Relaxed structures: GdOCl

In GdOCl, every Gd atom was replaced by Y, Sb, Dy or Er. Each began in the structure of GdOCl, and the atoms and the lattice relaxed within its symmetry.

YOCl (P4/nmm), relaxed in PBEsol (VASP):
{"group": "P4/nmm", "origin": 2, "cell": {"a": 3.864, "c": 6.574}, "sites": [["Cl", "2c", 0.25, 0.25, 0.3731], ["O", "2a", 0.25, 0.75, 0], ["Y", "2c", 0.25, 0.25, 0.8311]]}

YOCl (P4/nmm), relaxed in GAM (VASP):
{"group": "P4/nmm", "origin": 2, "cell": {"a": 3.927, "c": 6.886}, "sites": [["Cl", "2c", 0.25, 0.25, 0.3677], ["O", "2a", 0.25, 0.75, 0], ["Y", "2c", 0.25, 0.25, 0.838]]}

SbOCl (P4/nmm), unstable to distortion according to a learned potential, relaxed in PBEsol (VASP):
{"group": "P4/nmm", "origin": 2, "cell": {"a": 3.748, "c": 7.526}, "sites": [["Cl", "2c", 0.25, 0.25, 0.3384], ["O", "2a", 0.25, 0.75, 0], ["Sb", "2c", 0.25, 0.25, 0.8368]]}

SbOCl (P4/nmm), unstable to distortion according to a learned potential, relaxed in GAM (VASP):
{"group": "P4/nmm", "origin": 2, "cell": {"a": 3.82, "c": 8.08}, "sites": [["Cl", "2c", 0.25, 0.25, 0.3284], ["O", "2a", 0.25, 0.75, 0], ["Sb", "2c", 0.25, 0.25, 0.8478]]}

SbOCl (P4/nmm), unstable to distortion according to a learned potential, relaxed in r2SCAN (VASP):
{"group": "P4/nmm", "origin": 2, "cell": {"a": 3.762, "c": 7.715}, "sites": [["Cl", "2c", 0.25, 0.25, 0.3336], ["O", "2a", 0.25, 0.75, 0], ["Sb", "2c", 0.25, 0.25, 0.8419]]}

ErOCl (P4/nmm), spin-polarized, relaxed in PBEsol (VASP):
{"group": "P4/nmm", "origin": 2, "cell": {"a": 3.825, "c": 6.582}, "sites": [["Cl", "2c", 0.25, 0.25, 0.3717], ["Er", "2c", 0.25, 0.25, 0.8281], ["O", "2a", 0.25, 0.75, 0]]}

SbOCl (P4/nmm), held on the lattice of GdOCl, relaxed in PBEsol (VASP):
{"group": "P4/nmm", "origin": 2, "cell": {"a": 3.903, "c": 6.642}, "sites": [["Cl", "2c", 0.25, 0.25, 0.3518], ["O", "2a", 0.25, 0.75, 0], ["Sb", "2c", 0.25, 0.25, 0.8274]]}

SbOCl (P4/nmm), held on the lattice of GdOCl, relaxed in GAM (VASP):
{"group": "P4/nmm", "origin": 2, "cell": {"a": 4.021, "c": 6.854}, "sites": [["Cl", "2c", 0.25, 0.25, 0.3499], ["O", "2a", 0.25, 0.75, 0], ["Sb", "2c", 0.25, 0.25, 0.8354]]}

SbOCl (P4/nmm), held on the lattice of GdOCl, relaxed in r2SCAN (VASP):
{"group": "P4/nmm", "origin": 2, "cell": {"a": 3.938, "c": 6.741}, "sites": [["Cl", "2c", 0.25, 0.25, 0.3484], ["O", "2a", 0.25, 0.75, 0], ["Sb", "2c", 0.25, 0.25, 0.8323]]}
